Er2Mn6P3 (I41/amd)

The starting structure is that of Sm2Pt6P3 (I41/amd), with Sm replaced by Er, and Pt replaced by Mn.

VASP relaxed the atoms and the lattice in PBE, with PBE PAW potentials (P, Mn_pv, Er_3), a 520 eV cutoff, Gaussian smearing of 0.1 eV and 7×7×7 k-points along the computed cell's own vectors. The spins are collinear and spin–orbit coupling is left out, so no moment has an orbital part. An atom's moment is the part within a sphere round it, so the atoms' moments needn't add up to the cell's. In a test, such moments on V to Ni lay typically 0.2 to 0.4 μB from measured ordered moments. In a test, a search of spin orders like the one below ended with antiparallel spins for three in four known antiferromagnets, and with parallel ones for seven in eight ferromagnets.

Computing times, on virtual CPUs of a shared Intel Xeon server
Method | k-points | Work | Runs | Total CPU time
PBE (VASP) | 7×7×7 | 1 cell of 22 atoms, relaxed | 5 | 24 h
A total includes any relaxation, mostly from another method's geometry, and further runs for band edges, spin states, other properties or references, whose cells and meshes can differ.

A machine-learned potential finds that the relaxed structure, once disturbed, distorts and gains about 85 meV per atom or more. The 4f electrons of Er are frozen in the core, as in Er³⁺, so no computed moment includes theirs. By Hund's rules the free ion has 9 μB, from spin and orbit together, and a crystal's field can lower that. The PBE formation energy is against the pure elements, each relaxed by the same method, and has no fitted corrections. In a test on known compounds, such values lay typically 0.05 eV per atom from measured enthalpies, and over 0.18 in one case of ten. It doesn't show whether the crystal is stable against other compounds.

The crystal is tetragonal (I41/amd). Its 22-atom cell in fractional coordinates:
a, b, c = 3.853, 3.853, 21.57 Å; α, β, γ = 95.12°, 84.88°, 90°
P 0.8264 0.1736 0.3472
P 0.75 0.75 0.5
P 0.5764 0.9236 0.8472
P 0.9236 0.5764 0.1528
P 0 0 0
P 0.1736 0.8264 0.6528
Mn 0.8905 0.1095 0.2191
Mn 0.3905 0.6095 0.2189
Mn 0.6405 0.8595 0.7191
Mn 0.1095 0.8905 0.7809
Mn 0.1405 0.3595 0.7189
Mn 0.7706 0.2294 0.4588
Mn 0.2294 0.7706 0.5412
Mn 0.8595 0.6405 0.2809
Mn 0.9794 0.5206 0.0412
Mn 0.6095 0.3905 0.7811
Mn 0.3595 0.1405 0.2811
Mn 0.5206 0.9794 0.9588
Er 0.0541 0.4459 0.8917
Er 0.3041 0.6959 0.3917
Er 0.4459 0.0541 0.1083
Er 0.6959 0.3041 0.6083

Spin moments in μB, without the 4f electrons of Er, in the same order of atoms:
PBE: −0.02 −0.04 −0.02 −0.02 −0.04 −0.02 −0.05 0.10 −0.05 −0.05 0.10 2.21 2.21 −0.05 2.21 0.10 0.10 2.21 −0.01 −0.01 −0.01 −0.01

Net spin moment of the 22-atom cell, without the 4f electrons of Er: PBE gives 9.21 μB
Formation energy: PBE gives −0.572 eV/atom
Volume: PBE gives 14.44 Å³ per atom

In PBE the state given has parallel spins, and no gap or one of under 0.1 eV. Its spins started with sizes of 4 μB on Mn. The crystal was first relaxed from a start with parallel spins, and two other patterns of signs were then tried at that geometry. The first state is the one given. The nearest other had antiparallel spins that cancel, and lay 1 meV per atom of Mn above it. So small a difference leaves the true order open. The relaxation kept the symmetry of the atoms and their starting spins. Any distortions of under 0.02 Å were then averaged out.